Relaxed structures: GaBP2

In GaBP2, every Ga atom was replaced by Al or In. Each began in the structure of GaBP2, and the atoms and the lattice relaxed within its symmetry.

AlBP2 (P-6m2), unstable to distortion according to a learned potential, relaxed in rev-vdW-DF2 (VASP):
{"group": "P-6m2", "cell": {"a": 3.644, "c": 7.106}, "sites": [["Al", "1a", 0, 0, 0], ["B", "1b", 0, 0, 0.5], ["P", "1d", "1/3", "2/3", 0.5], ["P", "1e", "2/3", "1/3", 0]]}

InBP2 (P-6m2), held on the lattice of GaBP2, relaxed in rev-vdW-DF2 (VASP):
{"group": "P-6m2", "cell": {"a": 3.617, "c": 7.221}, "sites": [["B", "1b", 0, 0, 0.5], ["In", "1a", 0, 0, 0], ["P", "1d", "1/3", "2/3", 0.5], ["P", "1e", "2/3", "1/3", 0]]}
